Relaxed structures: NiSi

In NiSi, every Si atom was replaced by Al or Ge. Each began in the structure of NiSi, and the atoms and the lattice relaxed within its symmetry.

NiAl (Pmmn), relaxed in PBEsol (Quantum ESPRESSO):
{"group": "Pmmn", "origin": 2, "cell": {"a": 2.698, "b": 3.589, "c": 5.036}, "sites": [["Al", "2a", 0.25, 0.25, 0.3382], ["Ni", "2a", 0.25, 0.25, 0.8528]]}

NiAl (Pmmn), relaxed in LDA (GPAW):
{"group": "Pmmn", "origin": 2, "cell": {"a": 2.677, "b": 3.551, "c": 4.985}, "sites": [["Al", "2a", 0.25, 0.25, 0.3366], ["Ni", "2a", 0.25, 0.25, 0.8522]]}

NiAl (Pmmn), relaxed in OFR2 (VASP):
{"group": "Pmmn", "origin": 2, "cell": {"a": 2.69, "b": 3.587, "c": 5.032}, "sites": [["Al", "2a", 0.25, 0.25, 0.339], ["Ni", "2a", 0.25, 0.25, 0.8528]]}

NiAl (Pmmn), held on the lattice of NiSi, relaxed in PBEsol (Quantum ESPRESSO):
{"group": "Pmmn", "origin": 2, "cell": {"a": 2.956, "b": 3.272, "c": 4.673}, "sites": [["Al", "2a", 0.25, 0.25, 0.3449], ["Ni", "2a", 0.25, 0.25, 0.8546]]}

NiAl (Pmmn), held on the lattice of NiSi, relaxed in LDA (GPAW):
{"group": "Pmmn", "origin": 2, "cell": {"a": 2.945, "b": 3.245, "c": 4.633}, "sites": [["Al", "2a", 0.25, 0.25, 0.3434], ["Ni", "2a", 0.25, 0.25, 0.8538]]}
